Relaxed structures: Ti2InCN2

A uniaxial stress strained Ti2InCN2 along [100]. Positive strain is tensile. Indices refer to the conventional cell of the ordered crystal (Cm). The atoms and the rest of the lattice relaxed, so that the only stress is the imposed one.

Ti2InCN2 (Cm), -1% uniaxial strain along [100], relaxed in PBE (VASP):
{"group": "Cm", "cell": {"a": 13.649, "b": 3.135, "c": 6.377, "beta": 103.45}, "sites": [["C", "2a", 0.0009, 0.5, 0.7513], ["C", "2a", 0.1623, 0, 0.0625], ["In", "2a", 0.1641, 0.5, 0.3295], ["In", "2a", 0.3311, 0, 0.1613], ["N", "2a", 0.1646, 0, 0.6002], ["N", "2a", 0.3373, 0.5, 0.8908], ["N", "2a", 0.3411, 0.5, 0.4475], ["N", "2a", 0.4953, 0, 0.2522], ["Ti", "2a", 0.0025, 0, 0.9901], ["Ti", "2a", 0.1589, 0.5, 0.8212], ["Ti", "2a", 0.3433, 0, 0.6799], ["Ti", "2a", 0.4986, 0.5, 0.5134]]}

Ti2InCN2 (Cm), +1% uniaxial strain along [100], relaxed in PBE (VASP):
{"group": "Cm", "cell": {"a": 13.924, "b": 3.122, "c": 6.324, "beta": 103.58}, "sites": [["C", "2a", 0.3382, 0.5, 0.9361], ["C", "2a", 0.499, 0, 0.2483], ["In", "2a", 0.1702, 0.5, 0.8423], ["In", "2a", 0.335, 0, 0.6671], ["N", "2a", 0.0048, 0.5, 0.7486], ["N", "2a", 0.1581, 0, 0.5543], ["N", "2a", 0.1604, 0, 0.1089], ["N", "2a", 0.3382, 0.5, 0.3996], ["Ti", "2a", 0.0017, 0, 0.4914], ["Ti", "2a", 0.1522, 0.5, 0.3197], ["Ti", "2a", 0.3452, 0, 0.1795], ["Ti", "2a", 0.4969, 0.5, 0.0043]]}

Ti2InCN2 (Cm), +2% uniaxial strain along [100], relaxed in PBE (VASP):
{"group": "Cm", "cell": {"a": 14.062, "b": 3.116, "c": 6.305, "beta": 103.68}, "sites": [["C", "2a", 0.3383, 0.5, 0.9353], ["C", "2a", 0.499, 0, 0.2482], ["In", "2a", 0.1708, 0.5, 0.844], ["In", "2a", 0.3345, 0, 0.6655], ["N", "2a", 0.0048, 0.5, 0.7489], ["N", "2a", 0.1578, 0, 0.5551], ["N", "2a", 0.1588, 0, 0.1086], ["N", "2a", 0.3402, 0.5, 0.3996], ["Ti", "2a", 0.0017, 0, 0.4935], ["Ti", "2a", 0.1499, 0.5, 0.3198], ["Ti", "2a", 0.3473, 0, 0.1795], ["Ti", "2a", 0.4968, 0.5, 0.002]]}

Ti2InCN2 (Cm), +2% uniaxial strain along [100], other dimensions held, relaxed in PBE (VASP):
{"group": "Cm", "cell": {"a": 14.062, "b": 3.128, "c": 6.354, "beta": 103.75}, "sites": [["C", "2a", 0.3382, 0.5, 0.9356], ["C", "2a", 0.499, 0, 0.2482], ["In", "2a", 0.1705, 0.5, 0.844], ["In", "2a", 0.3346, 0, 0.6659], ["N", "2a", 0.0049, 0.5, 0.7487], ["N", "2a", 0.1578, 0, 0.5538], ["N", "2a", 0.1585, 0, 0.109], ["N", "2a", 0.3406, 0.5, 0.3995], ["Ti", "2a", 0.0018, 0, 0.4928], ["Ti", "2a", 0.15, 0.5, 0.3194], ["Ti", "2a", 0.3472, 0, 0.1801], ["Ti", "2a", 0.4968, 0.5, 0.0029]]}
